Orthorhombic Rb2AuBr from first principles

Rb2AuBr was built from Rb2AuCl (Cmcm) by replacing Cl by Br.

How was it computed?
Our DFT code relaxed the cell in HSE06, with our DFT code's soft PAW datasets, plane waves to 420 eV, Gaussian smearing of 0.02 eV. A copy was also relaxed with r2SCAN (our DFT code) and r2SCAN+SOC (our DFT code).

Computing times, on virtual CPUs of a shared AMD EPYC server
Method | k-points | One run
HSE06 (our DFT code) | 6×6×6 | 42 s on 8 CPUs
r2SCAN (our DFT code) | 6×6×6 | 95 s on 1 CPU
MGGAC (VASP) | 6×6×6 | not given
r2SCAN+SOC (our DFT code) | 6×6×6 | 80 s on 2 CPUs
CAM-B3LYP (our DFT code) | 4×4×4 | 97 s on 2 CPUs
One run is the wall time to compute the 8-atom cell from scratch, at fixed geometry with those k-points, plus any analysis of its bands, orbitals and charges, which differs between methods. Semilocal runs correct the energies, forces and stresses of CAM-B3LYP (our DFT code) for a coarse k-mesh, and a single run's time leaves them out.

The formation energy's elemental references include the Br2 molecule.

Where are the atoms?
data_Rb2AuBr
_symmetry_space_group_name_H-M 'Cmcm'
_symmetry_Int_Tables_number 63
_cell_length_a 4.888
_cell_length_b 26.902
_cell_length_c 4.958
_cell_angle_alpha 90
_cell_angle_beta 90
_cell_angle_gamma 90
loop_
_atom_site_label
_atom_site_fract_x
_atom_site_fract_y
_atom_site_fract_z
Br1 0 0.1885 0.75
Rb1 0 0.0626 0.75
Rb2 0 0.682 0.25
Au1 0 0.5332 0.25

What does the calculation predict?
Band gap (eV): HSE06 gives 0.81, r2SCAN gives 0.76, r2SCAN+SOC gives 0.59
Formation energy (eV/atom): HSE06 gives −1.071, r2SCAN gives −1.193, r2SCAN+SOC gives −1.170
Volume per atom (Å³): HSE06 gives 40.75, r2SCAN gives 39.21, r2SCAN+SOC gives 39.20
Harmonic-mean electron mass (m_e): r2SCAN gives 0.584, r2SCAN+SOC gives 0.628

In HSE06 the gap is direct. CAM-B3LYP typically makes a semiconductor's gap 2.5 eV too wide. The hybrid CAM-B3LYP in our DFT code disagrees on the band gap, giving 3.80 eV. Local-orbital WC in the program SIESTA disagrees on the band gap, giving 0.18 eV.

What is known of its stability?
At 0 K, HSE06 finds no imaginary vibration at the zone centre, though the hybrid CAM-B3LYP in our DFT code finds a vibration that is very soft or unstable.